Relaxed structures: GaAlN2

One point defect at a time was put into GaAlN2: N vacancy (site 6 of 6); N interstitial. The perfect cell has 48 atoms. Its lattice was held, and the atoms relaxed.

A neutral N vacancy (site 6 of 6) in GaAlN2 (P3m1), 48-atom cell, spin-polarized, relaxed in PBEsol (VASP):
{"group": "P3m1", "cell": {"a": 6.294, "c": 15.267}, "sites": [["Al", "1a", 0, 0, 0.6714], ["Al", "1c", "2/3", "1/3", 0.5032], ["Al", "1c", "2/3", "1/3", 0.8285], ["Al", "3d", 0.1661, 0.3322, 0.5038], ["Al", "3d", 0.1666, 0.3331, 0.8268], ["Al", "3d", 0.5006, 0.0013, 0.6659], ["Ga", "1a", 0, 0, 0.3368], ["Ga", "1a", 0, 0, 0.9958], ["Ga", "1c", "2/3", "1/3", 0.1659], ["Ga", "3d", 0.0002, 0.5001, 0.3371], ["Ga", "3d", 0.1668, 0.3336, 0.1661], ["Ga", "3d", 0.5002, 0.0004, 0.995], ["N", "1a", 0, 0, 0.1235], ["N", "1a", 0, 0, 0.4656], ["N", "1c", "2/3", "1/3", 0.2945], ["N", "1c", "2/3", "1/3", 0.6274], ["N", "1c", "2/3", "1/3", 0.9525], ["N", "3d", 0.0001, 0.5001, 0.1232], ["N", "3d", 0.0003, 0.5002, 0.4661], ["N", "3d", 0.166, 0.332, 0.9512], ["N", "3d", 0.1661, 0.3321, 0.6288], ["N", "3d", 0.1667, 0.3335, 0.2944], ["N", "3d", 0.5008, 0.0016, 0.7897]]}

A neutral N interstitial in GaAlN2 (P3m1), 48-atom cell, spin-polarized, relaxed in PBEsol (VASP):
49
Lattice="6.2942 0 0 -3.1471 5.451 0 0 0 15.2669" pbc="T T T"
N 1.564 0.903 1.807
N 4.739 0.918 1.814
N 0.01 3.64 1.846
N 3.165 3.645 1.814
Ga 3.154 0.034 2.421
Ga 1.607 2.715 2.421
Ga 0.002 0.001 2.48
Ga 4.718 2.724 2.459
N 3.159 0.062 4.356
N -1.568 2.729 4.431
N 1.634 2.705 4.356
N 3.146 5.45 4.453
Ga 0.042 3.658 4.809
Ga 1.583 0.914 5.068
Ga 4.721 0.916 5.108
Ga 3.154 3.631 5.108
N 0.491 3.917 6.627
N 1.572 0.907 7.047
N 4.72 0.917 7.079
N 3.155 3.629 7.079
Al 3.139 0.03 7.678
Al 1.596 2.704 7.678
N -0.248 3.491 7.722
Al 3.145 5.45 7.666
Al 4.501 2.598 7.825
N 3.145 0.031 9.578
N 1.599 2.708 9.578
N 3.141 5.447 9.567
N 4.63 2.673 9.688
Al -0.03 3.617 10.042
Al 1.57 0.906 10.165
Al 4.709 0.878 10.205
Al 3.115 3.639 10.205
N 1.564 0.903 12.049
N -0.011 3.628 11.987
N 4.716 0.887 12.076
N 3.126 3.641 12.076
Al 1.549 2.728 12.607
Al 4.718 2.724 12.587
Al -0.011 5.428 12.607
Al 3.142 5.448 12.633
N -1.57 2.727 14.489
N 1.566 2.727 14.504
N -0.003 5.444 14.504
N 3.146 5.45 14.51
Ga 1.568 0.905 15.132
Ga 4.722 0.912 15.129
Ga 3.151 3.634 15.129
Ga -0.005 3.631 15.152
